Relaxed structures: Y5HfN6

One point defect at a time was put into Y5HfN6: Y vacancy (site 1 of 3); Y vacancy (site 2 of 3); Y vacancy (site 3 of 3). The perfect cell has 36 atoms. Its lattice was held, and the atoms relaxed.

A neutral Y vacancy (site 1 of 3) in Y5HfN6 (C2/m), 36-atom cell, relaxed in r2SCAN:
{"group": "C2/m", "cell": {"a": 11.298, "b": 10.225, "c": 9.643, "beta": 115.21}, "sites": [["Hf", "2c", 0, 0, 0.5], ["Hf", "4i", 0.1777, 0.5, 0.839], ["N", "4i", 0.0044, 0, 0.28], ["N", "4i", 0.1646, 0.5, 0.0696], ["N", "4i", 0.165, 0.5, 0.5959], ["N", "8j", 0.0016, 0.3353, 0.247], ["N", "8j", 0.1614, 0.1591, 0.5804], ["N", "8j", 0.1915, 0.1639, 0.0974], ["Y", "4g", 0, 0.3295, 0], ["Y", "4h", 0, 0.3311, 0.5], ["Y", "4i", 0.1673, 0.5, 0.3318], ["Y", "8j", 0.1608, 0.1623, 0.8369], ["Y", "8j", 0.1648, 0.1631, 0.3273]]}

A neutral Y vacancy (site 1 of 3) in Y5HfN6 (C2/m), 36-atom cell, relaxed in PBEsol:
{"group": "C2/m", "cell": {"a": 11.213, "b": 10.146, "c": 9.569, "beta": 115.21}, "sites": [["Hf", "2c", 0, 0, 0.5], ["Hf", "4i", 0.1758, 0.5, 0.8381], ["N", "4i", 0.0045, 0, 0.279], ["N", "4i", 0.1644, 0.5, 0.07], ["N", "4i", 0.1649, 0.5, 0.595], ["N", "8j", 0.001, 0.3355, 0.2471], ["N", "8j", 0.1617, 0.1593, 0.5807], ["N", "8j", 0.1911, 0.1642, 0.0972], ["Y", "4g", 0, 0.3293, 0], ["Y", "4h", 0, 0.3313, 0.5], ["Y", "4i", 0.1672, 0.5, 0.3319], ["Y", "8j", 0.1612, 0.1622, 0.837], ["Y", "8j", 0.165, 0.1635, 0.3275]]}

A neutral Y vacancy (site 1 of 3) in Y5HfN6 (C2/m), 36-atom cell, relaxed in r2SCAN+D3(BJ)-ATM:
{"group": "C2/m", "cell": {"a": 11.272, "b": 10.201, "c": 9.621, "beta": 115.21}, "sites": [["Hf", "2c", 0, 0, 0.5], ["Hf", "4i", 0.1774, 0.5, 0.8389], ["N", "4i", 0.0043, 0, 0.2797], ["N", "4i", 0.1647, 0.5, 0.0696], ["N", "4i", 0.1651, 0.5, 0.5958], ["N", "8j", 0.0013, 0.3356, 0.247], ["N", "8j", 0.1614, 0.1592, 0.5804], ["N", "8j", 0.1911, 0.164, 0.0972], ["Y", "4g", 0, 0.3291, 0], ["Y", "4h", 0, 0.3311, 0.5], ["Y", "4i", 0.1672, 0.5, 0.3317], ["Y", "8j", 0.1608, 0.1622, 0.837], ["Y", "8j", 0.1648, 0.1631, 0.3273]]}

A neutral Y vacancy (site 2 of 3) in Y5HfN6 (C2/m), 36-atom cell, relaxed in r2SCAN:
35
Lattice="0.9832 -5.1123 5.5626 0.9832 5.1123 5.5626 -7.8764 0 5.5632" pbc="T T T"
Y -0.985 -1.674 2.781
Y -0.985 1.684 2.781
N -2.891 -1.6 4.057
N 0.031 0.009 4.172
N -2.999 1.634 4.163
Y -2.008 -3.399 5.583
Y -7.799 -0.035 5.557
Y -2.048 -0.035 5.569
Y -4.923 1.606 5.563
N -0.959 -1.648 6.999
N -6.848 1.634 6.963
N -0.928 1.582 7.041
N -3.889 3.487 7.032
N -6.956 -1.6 7.069
N -4.005 0.115 7.133
Y -5.878 -3.345 8.25
Y -3 -1.704 8.282
Hf -5.842 -0.025 8.28
Hf -0.002 0.066 8.344
Y -2.985 1.767 8.438
Y -5.863 3.408 8.406
Hf -3.021 5.087 8.409
N -4.859 -4.997 9.556
N -5.072 1.485 9.604
N 0.925 1.582 9.647
N -4.974 -1.625 9.657
N 0.956 -1.648 9.689
N -1.872 -0.007 9.702
Y -6.891 -1.683 11.117
Y -0.989 -1.683 11.134
Y -3.94 0.062 11.126
Y -6.855 1.713 11.105
N -6.008 -0.007 12.549
N -0.035 0.009 12.516
N -2.808 1.485 12.647

A neutral Y vacancy (site 2 of 3) in Y5HfN6 (C2/m), 36-atom cell, relaxed in PBEsol:
35
Lattice="0.9761 -5.0732 5.5211 0.9761 5.0732 5.5211 -7.8161 0 5.5211" pbc="T T T"
Y -0.977 -1.667 2.761
Y -0.977 1.673 2.761
N -2.868 -1.592 4.032
N 0.037 0.009 4.133
N -2.972 1.624 4.13
Y -1.991 -3.37 5.538
Y -7.744 -0.031 5.512
Y -2.027 -0.031 5.53
Y -4.885 1.6 5.521
N -0.951 -1.633 6.948
N -6.798 1.624 6.912
N -6.903 -1.592 7.01
N -0.924 1.575 6.982
N -3.86 3.456 6.976
N -3.969 0.112 7.072
Y -5.833 -3.324 8.193
Y -2.978 -1.689 8.222
Hf -5.811 -0.024 8.225
Hf -0.001 0.053 8.282
Y -5.816 3.385 8.342
Hf -2.984 5.049 8.338
Y -2.962 1.749 8.37
N -4.826 -4.961 9.491
N -5.028 1.48 9.537
N -4.935 -1.617 9.587
N 0.948 -1.633 9.615
N -1.861 -0.008 9.63
N 0.921 1.575 9.581
Y -6.835 -1.677 11.035
Y -0.984 -1.677 11.049
Y -3.909 0.061 11.042
Y -6.804 1.703 11.025
N -0.04 0.009 12.43
N -5.958 -0.008 12.454
N -2.791 1.48 12.547

A neutral Y vacancy (site 2 of 3) in Y5HfN6 (C2/m), 36-atom cell, relaxed in r2SCAN+D3(BJ)-ATM:
35
Lattice="0.9808 -5.1004 5.5498 0.9808 5.1004 5.5498 -7.8587 0 5.5507" pbc="T T T"
Y -0.983 -1.672 2.775
Y -0.983 1.68 2.775
N -2.885 -1.597 4.05
N 0.034 0.009 4.159
N -2.991 1.631 4.153
Y -7.78 -0.035 5.542
Y -2.004 -3.39 5.569
Y -2.045 -0.035 5.559
Y -4.912 1.604 5.55
N -6.833 1.631 6.948
N -0.955 -1.642 6.984
N -0.928 1.58 7.022
N -3.881 3.478 7.014
N -6.939 -1.597 7.05
N -3.995 0.113 7.114
Y -5.865 -3.338 8.231
Y -2.995 -1.7 8.263
Hf -5.833 -0.025 8.261
Hf -0.002 0.062 8.325
Y -2.979 1.762 8.419
Y -5.849 3.4 8.387
Hf -3.01 5.075 8.389
N -4.849 -4.987 9.537
N -4.962 -1.623 9.637
N -5.059 1.484 9.583
N 0.923 1.58 9.628
N 0.951 -1.642 9.665
N -1.868 -0.007 9.679
Y -6.876 -1.681 11.091
Y -0.987 -1.681 11.109
Y -3.931 0.062 11.1
Y -6.839 1.711 11.081
N -5.994 -0.007 12.521
N -0.038 0.009 12.49
N -2.803 1.484 12.617

A neutral Y vacancy (site 3 of 3) in Y5HfN6 (C2/m), 36-atom cell, relaxed in r2SCAN:
35
Lattice="0.9832 -5.1123 5.5626 0.9832 5.1123 5.5626 -7.8764 0 5.5632" pbc="T T T"
N 0.103 0.01 4.09
N -3.007 1.627 4.136
N -2.961 -1.647 4.151
N -5.687 -0.116 4.187
Y -4.943 -1.738 5.634
Y -1.97 -0.026 5.563
N -6.855 1.684 6.94
N -3.745 -3.548 7.004
N -0.979 -1.647 6.974
N -6.882 -1.457 6.953
N -4.043 0.01 7.036
N -0.933 1.627 6.99
N -1.041 5.086 6.999
Y 0.007 -3.409 8.318
Hf -5.908 -0.1 8.344
Hf 0.061 0.03 8.335
Y 0.06 3.38 8.324
Hf -3.018 -5.082 8.353
Y -3.017 -1.732 8.364
Y -2.964 1.703 8.37
N 0.932 -1.609 9.657
N -4.935 -1.457 9.736
N -1.916 -0.026 9.689
N 0.788 1.564 9.684
N -4.961 1.684 9.749
Y -3.993 -3.435 11.059
Y -6.874 -1.738 11.055
Y -0.987 -1.666 11.125
Y -0.987 1.691 11.125
Y -3.969 0.049 11.212
Y -6.841 1.677 11.192
N -6.13 -0.116 12.502
N -2.905 -1.609 12.593
Y -4.925 -1.637 13.907
Y -5.881 0.049 16.602

A neutral Y vacancy (site 3 of 3) in Y5HfN6 (C2/m), 36-atom cell, relaxed in PBEsol:
35
Lattice="0.9761 -5.0732 5.5211 0.9761 5.0732 5.5211 -7.8161 0 5.5211" pbc="T T T"
N -2.939 -1.633 4.119
N 0.097 0.011 4.064
N -2.981 1.616 4.102
N -5.65 -0.115 4.157
Y -1.955 -0.024 5.521
Y -4.905 -1.727 5.591
N -3.722 -3.515 6.949
N -0.971 -1.633 6.924
N -6.831 -1.453 6.9
N -0.928 1.616 6.94
N -6.8 1.667 6.894
N -1.032 5.047 6.946
N -4.006 0.011 6.979
N -3.86 3.47 6.974
Hf -2.982 -5.05 8.292
Y 0.008 -3.383 8.26
Y -2.995 -1.719 8.3
Hf -5.863 -0.081 8.282
Hf 0.049 0.023 8.271
Y -2.942 1.69 8.303
Y 0.061 3.355 8.263
N 0.926 -1.603 9.589
N -1.901 -0.026 9.618
N 0.789 1.558 9.614
N -4.894 -1.453 9.664
N -4.925 1.667 9.669
Y -3.958 -3.404 10.978
Y -6.82 -1.727 10.972
Y -0.979 -1.661 11.042
Y -0.979 1.681 11.042
Y -3.936 0.047 11.124
Y -6.792 1.67 11.106
N -6.076 -0.115 12.407
Y -4.887 -1.62 13.803
Y -5.837 0.047 16.481

A neutral Y vacancy (site 3 of 3) in Y5HfN6 (C2/m), 36-atom cell, relaxed in r2SCAN+D3(BJ)-ATM:
35
Lattice="0.9808 -5.1004 5.5498 0.9808 5.1004 5.5498 -7.8587 0 5.5507" pbc="T T T"
N -2.955 -1.642 4.141
N 0.102 0.01 4.082
N -3 1.623 4.127
N -5.677 -0.115 4.177
Y -4.931 -1.736 5.623
Y -1.966 -0.025 5.55
N -6.867 -1.458 6.936
N -6.838 1.678 6.928
N -3.74 -3.537 6.987
N -0.976 -1.642 6.959
N -4.033 0.01 7.019
N -0.932 1.623 6.974
N -1.04 5.075 6.984
Hf -3.01 -5.072 8.335
Y 0.007 -3.401 8.3
Y -3.011 -1.728 8.345
Hf -5.895 -0.096 8.325
Hf 0.059 0.028 8.315
Y 0.061 3.372 8.305
Y -2.958 1.699 8.35
N 0.93 -1.607 9.637
N -4.923 -1.458 9.715
N -1.911 -0.026 9.666
N 0.789 1.563 9.663
N -4.952 1.678 9.723
Y -3.984 -3.424 11.033
Y -6.859 -1.736 11.028
Y -0.985 -1.664 11.1
Y -0.985 1.687 11.1
Y -3.962 0.049 11.188
Y -6.825 1.676 11.168
N -6.113 -0.115 12.474
N -2.899 -1.607 12.563
Y -4.914 -1.632 13.875
Y -5.866 0.049 16.563
